Orthorhombic Ho3Cr3B7P from first principles

The starting structure is that of V3Cr3B8 (Pmm2), with V replaced by Ho, and the B on one of its sites replaced by P.

VASP relaxed the atoms and the lattice in PBE, with PBE PAW potentials (B, P, Cr_pv, Ho_3), a 520 eV cutoff, Gaussian smearing of 0.1 eV and 6×6×2 k-points along the computed cell's own vectors. The spins are collinear and spin–orbit coupling is left out, so no moment has an orbital part. An atom's moment is the part within a sphere round it, so the atoms' moments needn't add up to the cell's. In a test, such moments on V to Ni lay typically 0.2 to 0.4 μB from measured ordered moments. In a test, a search of spin orders like the one below ended with antiparallel spins for three in four known antiferromagnets, and with parallel ones for seven in eight ferromagnets.

Computing times, on virtual CPUs of a shared Intel Xeon server
Method | k-points | Work | Runs | Total CPU time
PBE (VASP) | 6×6×2 | 1 cell of 28 atoms, relaxed | 15 | 30 h
A total includes any relaxation, mostly from another method's geometry, and further runs for band edges, spin states, other properties or references, whose cells and meshes can differ.

The atoms moved far, or the cell changed much in shape, as it relaxed. So its bonds may not be those of the starting structure. The 4f electrons of Ho are frozen in the core, as in Ho³⁺, so no computed moment includes theirs. By Hund's rules the free ion has 10 μB, from spin and orbit together, and a crystal's field can lower that. The PBE formation energy is against the pure elements, each relaxed by the same method, and has no fitted corrections. In a test on known compounds, such values lay typically 0.05 eV per atom from measured enthalpies, and over 0.18 in one case of ten. It doesn't show whether the crystal is stable against other compounds.

Net spin moment of the 28-atom cell, without the 4f electrons of Ho: PBE gives 0.00 μB
Formation energy: PBE gives −0.346 eV/atom
Volume: PBE gives 11.81 Å³ per atom

In PBE the state given has antiparallel spins that cancel, and no gap or one of under 0.1 eV. Its spins started with sizes of 3 μB on Cr. The cell was doubled to hold this order. The crystal was first relaxed from a start with parallel spins, and two other patterns of signs were then tried at that geometry. The lower lay 4 meV per atom of Cr below the first state, so it was relaxed in its turn and is the one given. The first had parallel spins, with a net moment of 0.31 μB for this cell. So small a difference leaves the true order open. The relaxation kept the symmetry of the atoms and their starting spins. Any distortions of under 0.02 Å were then averaged out.

The crystal is orthorhombic (Pmm2). Its 28-atom cell in extended XYZ format, in Å:
28
Lattice="-3.105 -3.2255 0 -3.105 3.2255 0 0 0 -16.5094" pbc="T T T"
B -4.657 0 -9.969
B -3.105 -1.613 -14.368
B -4.657 0 -7.185
B 0 0 -10.757
B -1.552 -1.613 -2.217
B -1.552 -1.613 -13.6
B 0 0 -6.404
B -1.552 0 -9.969
B -3.105 1.613 -14.368
B -1.552 0 -7.185
B -3.105 0 -10.757
B -1.552 1.613 -2.217
B -1.552 1.613 -13.6
B -3.105 0 -6.404
P -3.105 -1.613 -1.167
P -3.105 1.613 -1.167
Cr 0 0 -12.988
Cr -1.552 -1.613 -5.847
Cr -1.552 -1.613 -11.346
Cr -3.105 0 -12.988
Cr -1.552 1.613 -5.847
Cr -1.552 1.613 -11.346
Ho 0 0 -3.603
Ho -4.657 0 -15.773
Ho -3.105 -1.613 -8.595
Ho -3.105 0 -3.603
Ho -1.552 0 -15.773
Ho -3.105 1.613 -8.595

Spin moments in μB, without the 4f electrons of Ho, in the same order of atoms:
PBE: 0.00 0.00 0.00 0.00 0.01 0.00 0.00 0.00 0.00 0.00 0.00 −0.01 0.00 0.00 0.00 0.00 0.01 1.19 −0.29 −0.01 −1.19 0.29 0.00 0.00 0.00 0.00 0.00 0.00